Relaxed structures: In3Al5N8

One point defect at a time was put into In3Al5N8: N vacancy (site 1 of 8); N vacancy (site 5 of 8); In vacancy (site 3 of 3). The perfect cell has 48 atoms. Its lattice was held, and the atoms relaxed.

In3Al5N8 (Cm), relaxed in r2SCAN+D3(BJ):
{"group": "Cm", "cell": {"a": 11.975, "b": 3.239, "c": 11.341, "beta": 118.41}, "sites": [["Al", "2a", 0.001, 0, 0.8329], ["Al", "2a", 0.005, 0, 0.3325], ["Al", "2a", 0.2432, 0.5, 0.0304], ["Al", "2a", 0.2448, 0.5, 0.5483], ["Al", "2a", 0.2518, 0, 0.7936], ["In", "2a", 0.0004, 0.5, 0.5873], ["In", "2a", 0.2588, 0, 0.2948], ["In", "2a", 0.4921, 0, 0.0775], ["N", "2a", 0.0605, 0.5, 0.9347], ["N", "2a", 0.0614, 0, 0.2079], ["N", "2a", 0.062, 0.5, 0.4379], ["N", "2a", 0.0737, 0, 0.7181], ["N", "2a", 0.2909, 0, 0.9758], ["N", "2a", 0.2983, 0, 0.5025], ["N", "2a", 0.3114, 0.5, 0.7425], ["N", "2a", 0.3247, 0.5, 0.2235]]}

A neutral N vacancy (site 1 of 8) in In3Al5N8 (Cm), 48-atom cell, relaxed in r2SCAN:
47
Lattice="6.0083 4.8728 0.0036 -6.0083 4.8728 -0.0036 0.5875 -4.8728 10.0052" pbc="T T T"
Al -3.261 3.249 0.302
Al 2.753 4.861 0.285
Al -3.255 6.509 0.281
In -0.538 1.614 0.794
In -0.538 4.883 0.794
In -0.512 8.121 0.789
N -0.383 -0.004 2.094
N -0.396 3.249 2.079
N -0.383 6.501 2.094
N 2.697 1.636 2.209
N -3.317 3.249 2.227
N 2.697 4.861 2.209
In 1.508 3.249 2.95
In 1.532 0.007 2.973
In 1.532 6.49 2.973
Al -1.754 0.001 3.335
Al -1.744 3.249 3.339
Al -1.754 6.496 3.335
N -1.644 1.619 4.396
N 4.375 3.249 4.38
N -1.644 4.878 4.396
N 0.859 3.249 5.037
N 0.889 -0.012 5.05
N 0.889 6.509 5.05
Al -0.035 -1.624 5.462
Al -0.019 1.611 5.461
Al -0.019 4.886 5.461
In 2.832 3.249 5.875
In 2.851 -0.219 6.004
In -3.157 1.843 6.001
N -3.011 0.07 7.142
N 2.998 1.554 7.146
N -0.369 -1.624 7.421
N -0.246 1.596 7.422
N -0.246 4.901 7.422
Al -1.31 0.018 7.931
Al 4.698 1.606 7.934
Al -1.02 3.249 7.955
Al -4.474 0.029 8.314
Al 1.534 1.595 8.318
Al 1.3 -1.624 8.378
N 1.659 -3.217 9.327
N 1.659 -0.031 9.327
N 1.659 3.249 9.312
N 4.209 -1.624 9.66
N -1.814 0.005 9.749
N 4.195 1.619 9.753

A neutral N vacancy (site 1 of 8) in In3Al5N8 (Cm), 48-atom cell, relaxed in PBEsol:
47
Lattice="6.0037 4.8798 0.0104 -6.0037 4.8798 -0.0104 0.5984 -4.8798 9.9973" pbc="T T T"
Al -3.261 3.253 0.301
Al 2.749 4.87 0.293
Al -3.254 6.516 0.282
In -0.541 1.618 0.79
In -0.541 4.889 0.79
In -0.518 8.133 0.787
N -0.382 -0.003 2.086
N -0.393 3.253 2.072
N -0.382 6.509 2.086
N 2.693 1.637 2.218
N -3.314 3.253 2.226
N 2.693 4.869 2.218
In 1.508 3.253 2.945
In 1.529 0.005 2.967
In 1.529 6.501 2.967
Al -1.753 0.001 3.336
Al -1.741 3.253 3.34
Al -1.753 6.505 3.336
N -1.636 1.623 4.396
N 4.378 3.253 4.384
N -1.636 4.883 4.396
N 0.899 -0.012 5.043
N 0.869 3.253 5.029
N 0.899 6.518 5.043
Al -0.025 -1.627 5.456
Al -0.009 1.615 5.457
Al -0.009 4.892 5.457
In 2.835 3.253 5.873
In 2.855 -0.216 5.998
In -3.149 1.843 5.987
N -2.996 0.069 7.128
N 3.008 1.557 7.138
N -0.347 -1.627 7.412
N -0.235 1.599 7.414
N -0.235 4.907 7.414
Al -1.291 0.017 7.92
Al 4.712 1.61 7.93
Al -1.014 3.253 7.948
Al -4.462 0.027 8.303
Al 1.541 1.599 8.313
Al 1.321 -1.627 8.373
N 1.668 -3.224 9.322
N 1.668 -0.029 9.322
N 1.663 3.253 9.307
N 4.209 -1.627 9.662
N -1.803 0.004 9.74
N 4.2 1.623 9.751

A neutral N vacancy (site 1 of 8) in In3Al5N8 (Cm), 48-atom cell, relaxed in r2SCAN+D3(BJ):
47
Lattice="5.9875 4.8591 0.0039 -5.9875 4.8591 -0.0039 0.5861 -4.8591 9.9756" pbc="T T T"
Al -3.25 3.239 0.301
Al 2.743 4.847 0.283
Al -3.245 6.491 0.279
In -0.536 1.61 0.791
In -0.536 4.869 0.791
In -0.513 8.099 0.785
N -0.379 -0.004 2.088
N -0.393 3.239 2.074
N -0.379 6.483 2.088
N 2.69 1.632 2.201
N -3.303 3.239 2.219
N 2.69 4.847 2.201
In 1.506 3.239 2.943
In 1.53 0.006 2.967
In 1.53 6.472 2.967
Al -1.747 0.001 3.326
Al -1.738 3.239 3.331
Al -1.747 6.478 3.326
N -1.64 1.614 4.385
N 4.36 3.239 4.367
N -1.64 4.865 4.385
N 0.887 -0.012 5.036
N 0.854 3.239 5.023
N 0.887 6.491 5.036
Al -0.034 -1.62 5.447
Al -0.02 1.606 5.446
Al -0.02 4.873 5.446
In 2.822 3.239 5.858
In 2.843 -0.222 5.994
In -3.145 1.842 5.99
N -3 0.07 7.121
N 2.988 1.55 7.125
N -0.368 -1.62 7.397
N -0.245 1.591 7.399
N -0.245 4.888 7.399
Al -1.303 0.017 7.907
Al 4.684 1.603 7.911
Al -1.024 3.239 7.923
Al 1.301 -1.62 8.346
Al -4.46 0.028 8.289
Al 1.527 1.591 8.293
N 1.653 -3.208 9.298
N 1.653 -0.031 9.298
N 1.653 3.239 9.284
N 4.192 -1.62 9.628
N -1.807 0.005 9.72
N 4.18 1.615 9.724

A neutral N vacancy (site 5 of 8) in In3Al5N8 (Cm), 48-atom cell, relaxed in r2SCAN:
47
Lattice="6.0083 4.8728 0.0036 -6.0083 4.8728 -0.0036 0.5875 -4.8728 10.0052" pbc="T T T"
Al -3.234 3.249 0.288
Al 2.772 4.869 0.308
Al -3.237 6.5 0.304
In -0.502 1.815 0.808
In -0.502 4.683 0.808
In -0.513 8.121 0.777
N -0.409 0.079 2.033
N -0.409 6.418 2.033
N 2.66 1.657 2.24
N -3.268 3.249 2.246
N 2.66 4.84 2.24
In 1.496 0.019 2.932
In 1.331 3.249 2.888
In 1.496 6.478 2.932
Al -1.758 -0.01 3.301
Al -1.758 6.507 3.301
Al -1.794 3.249 3.433
N -1.616 1.619 4.373
N 4.406 3.249 4.358
N -1.616 4.878 4.373
N 0.868 -0.002 5.017
N 0.856 3.249 5.042
N 0.868 6.499 5.017
Al -0.021 -1.624 5.481
Al -0.014 1.619 5.497
Al -0.014 4.878 5.497
In 2.824 0.01 5.891
In -3.185 1.614 5.887
In 2.84 3.249 5.851
N -2.997 -0.011 7.185
N 3.011 1.636 7.189
N -2.998 3.249 7.178
N -0.272 -1.624 7.425
N -0.275 1.621 7.43
N -0.275 4.876 7.43
Al -1.265 -0.001 7.946
Al 4.743 1.625 7.95
Al -1.268 3.249 7.939
Al 1.516 -1.624 8.344
Al -4.494 -0.001 8.345
Al 1.514 1.625 8.349
N 1.684 -3.253 9.358
N 1.684 0.004 9.358
N 1.676 3.249 9.368
N 4.227 -1.624 9.763
N -1.79 0.005 9.767
N 4.219 1.619 9.771

A neutral N vacancy (site 5 of 8) in In3Al5N8 (Cm), 48-atom cell, relaxed in PBEsol:
47
Lattice="6.0037 4.8798 0.0104 -6.0037 4.8798 -0.0104 0.5984 -4.8798 9.9973" pbc="T T T"
Al -3.236 3.253 0.285
Al 2.77 4.878 0.312
Al -3.233 6.508 0.302
In -0.5 1.811 0.823
In -0.5 4.695 0.823
In -0.515 8.133 0.777
N -0.408 0.074 2.031
N -0.408 6.432 2.031
N 2.656 1.657 2.244
N -3.275 3.253 2.238
N 2.656 4.85 2.244
In 1.495 0.014 2.932
In 1.345 3.253 2.87
In 1.495 6.492 2.932
Al -1.758 -0.011 3.306
Al -1.758 6.517 3.306
Al -1.802 3.253 3.427
N -1.609 1.621 4.366
N 4.405 3.253 4.366
N -1.609 4.885 4.366
N 0.875 -0.003 5.011
N 0.857 3.253 5.006
N 0.875 6.509 5.011
Al -0.013 -1.627 5.477
Al -0.008 1.621 5.485
Al -0.008 4.886 5.485
In 2.834 3.253 5.848
In 2.826 0.01 5.889
In -3.177 1.616 5.878
N -2.982 -0.012 7.174
N 3.021 1.638 7.185
N -2.983 3.253 7.165
N -0.254 -1.627 7.421
N -0.258 1.625 7.421
N -0.258 4.882 7.421
Al -1.243 -0.003 7.936
Al 4.76 1.629 7.946
Al -1.249 3.253 7.926
Al 1.525 -1.627 8.34
Al -4.485 -0.001 8.333
Al 1.519 1.627 8.344
N 1.687 -3.256 9.358
N 1.687 0.003 9.358
N 1.681 3.253 9.361
N 4.233 -1.627 9.76
N -1.768 0 9.762
N 4.235 1.626 9.772

A neutral N vacancy (site 5 of 8) in In3Al5N8 (Cm), 48-atom cell, relaxed in r2SCAN+D3(BJ):
47
Lattice="5.9875 4.8591 0.0039 -5.9875 4.8591 -0.0039 0.5861 -4.8591 9.9756" pbc="T T T"
Al -3.224 3.239 0.287
Al 2.76 4.855 0.307
Al -3.227 6.483 0.303
In -0.502 1.813 0.807
In -0.502 4.666 0.807
In -0.512 8.099 0.776
N -0.407 0.081 2.026
N -0.407 6.398 2.026
N 2.649 1.656 2.234
N -3.251 3.239 2.238
N 2.649 4.823 2.234
In 1.494 0.017 2.924
In 1.317 3.239 2.88
In 1.494 6.462 2.924
Al -1.753 -0.011 3.292
Al -1.753 6.49 3.292
Al -1.775 3.239 3.419
N 4.392 3.239 4.345
N -1.609 1.613 4.359
N -1.609 4.866 4.359
N 0.866 -0.003 5.002
N 0.852 3.239 5.029
N 0.866 6.482 5.002
Al -0.021 -1.62 5.465
Al -0.014 1.613 5.481
Al -0.014 4.865 5.481
In 2.83 3.239 5.833
In 2.816 0.01 5.872
In -3.172 1.61 5.869
N -2.986 -0.011 7.164
N 3.002 1.631 7.167
N -2.987 3.239 7.157
N -0.27 -1.62 7.403
N -0.272 1.616 7.409
N -0.272 4.863 7.409
Al -1.259 -0.001 7.923
Al 4.729 1.621 7.927
Al -1.261 3.239 7.915
Al 1.51 -1.62 8.319
Al -4.479 -0.001 8.32
Al 1.508 1.621 8.324
N 1.677 -3.244 9.33
N 1.677 0.004 9.33
N 1.67 3.239 9.34
N 4.212 -1.62 9.734
N -1.785 0.007 9.738
N 4.203 1.613 9.742

A neutral In vacancy (site 3 of 3) in In3Al5N8 (Cm), 48-atom cell, spin-polarized, relaxed in r2SCAN:
47
Lattice="6.0083 4.8728 0.0036 -6.0083 4.8728 -0.0036 0.5875 -4.8728 10.0052" pbc="T T T"
Al -3.227 3.233 0.339
Al 2.788 4.873 0.339
Al -3.227 6.513 0.339
In -0.502 1.704 0.766
In -0.502 8.041 0.766
N -0.408 0 2.026
N -0.43 3.316 2.072
N -0.43 6.43 2.072
N 2.706 4.873 2.248
N 2.642 1.639 2.256
N -3.367 3.234 2.252
In 1.472 0 2.938
In 1.465 3.296 2.915
In 1.465 6.449 2.915
Al -1.731 0 3.312
Al -1.783 3.29 3.312
Al -1.783 6.456 3.312
N -1.616 1.638 4.365
N 4.392 3.235 4.369
N -1.652 4.873 4.405
N 0.849 0 5.025
N 0.875 3.26 5.025
N 0.875 6.485 5.025
Al -0.023 -1.637 5.475
Al -0.023 1.637 5.475
Al -0.035 4.873 5.49
In 2.808 0 5.889
In -3.163 1.615 5.873
In 2.845 3.258 5.877
N -2.963 0 7.217
N 2.999 1.627 7.193
N -3.009 3.246 7.189
N -0.267 -1.639 7.428
N -0.267 1.639 7.428
N -0.275 4.873 7.436
Al -1.278 3.254 7.949
Al -1.198 0 7.962
Al 4.73 1.619 7.952
Al 1.498 -1.658 8.339
Al 1.498 1.658 8.339
Al -4.486 0 8.351
N 1.76 0 9.271
N 1.69 -3.255 9.366
N 1.69 3.255 9.366
N -1.852 0 9.743
N 4.225 -1.622 9.775
N 4.225 1.622 9.775

A neutral In vacancy (site 3 of 3) in In3Al5N8 (Cm), 48-atom cell, spin-polarized, relaxed in PBEsol:
47
Lattice="6.0037 4.8798 0.0104 -6.0037 4.8798 -0.0104 0.5984 -4.8798 9.9973" pbc="T T T"
Al -3.223 3.247 0.331
Al 2.768 4.88 0.331
Al -3.223 6.513 0.331
In -0.508 1.703 0.764
In -0.508 8.057 0.764
N -0.404 0 2.022
N -0.425 3.311 2.068
N -0.425 6.448 2.068
N 2.64 1.641 2.261
N -3.364 3.239 2.251
N 2.703 4.88 2.252
In 1.475 0 2.934
In 1.466 3.3 2.908
In 1.466 6.46 2.908
Al -1.729 0 3.314
Al -1.78 3.292 3.316
Al -1.78 6.468 3.316
N -1.61 1.64 4.364
N 4.394 3.24 4.374
N -1.644 4.88 4.403
N 0.858 0 5.017
N 0.884 3.265 5.015
N 0.884 6.494 5.015
Al -0.014 -1.638 5.473
Al -0.014 1.638 5.473
Al -0.026 4.88 5.486
In 2.811 0 5.889
In -3.158 1.618 5.865
In 2.846 3.262 5.875
N -2.949 0 7.199
N 3.01 1.63 7.185
N -2.994 3.25 7.174
N -0.254 -1.642 7.42
N -0.254 1.642 7.42
N -0.258 4.88 7.43
Al 4.746 1.622 7.948
Al -1.258 3.258 7.938
Al -1.179 0 7.962
Al 1.505 -1.649 8.342
Al -4.471 0 8.342
Al 1.505 1.649 8.342
N 1.757 0 9.268
N 1.694 -3.258 9.361
N 1.694 3.258 9.361
N -1.843 0 9.731
N 4.229 -1.625 9.771
N 4.229 1.625 9.771

A neutral In vacancy (site 3 of 3) in In3Al5N8 (Cm), 48-atom cell, spin-polarized, relaxed in r2SCAN+D3(BJ):
47
Lattice="5.9875 4.8591 0.0039 -5.9875 4.8591 -0.0039 0.5861 -4.8591 9.9756" pbc="T T T"
Al -3.214 3.225 0.339
Al 2.776 4.859 0.34
Al -3.214 6.494 0.339
In -0.5 1.703 0.765
In -0.5 8.016 0.765
N -0.406 0 2.019
N -0.431 3.324 2.054
N -0.431 6.394 2.054
N 2.631 1.636 2.249
N -3.357 3.223 2.245
N 2.698 4.859 2.243
In 1.468 0 2.931
In 1.457 3.288 2.905
In 1.457 6.43 2.905
Al -1.724 0 3.303
Al -1.776 3.282 3.3
Al -1.776 6.436 3.3
N -1.609 1.635 4.35
N 4.378 3.224 4.354
N -1.647 4.859 4.392
N 0.844 0 5.011
N 0.871 3.252 5.01
N 0.871 6.467 5.01
Al -0.023 -1.633 5.46
Al -0.023 1.633 5.46
Al -0.035 4.859 5.474
In 2.797 0 5.872
In -3.151 1.611 5.854
In 2.836 3.248 5.858
N -2.95 0 7.196
N 2.989 1.622 7.173
N -2.999 3.237 7.169
N -0.265 -1.635 7.407
N -0.265 1.635 7.407
N -0.272 4.859 7.415
Al -1.189 0 7.94
Al 4.716 1.614 7.93
Al -1.272 3.245 7.926
Al 1.492 -1.654 8.317
Al -4.471 0 8.325
Al 1.492 1.654 8.317
N 1.747 0 9.25
N 1.686 -3.247 9.338
N 1.686 3.247 9.338
N 4.209 -1.617 9.746
N -1.836 0 9.719
N 4.209 1.617 9.746
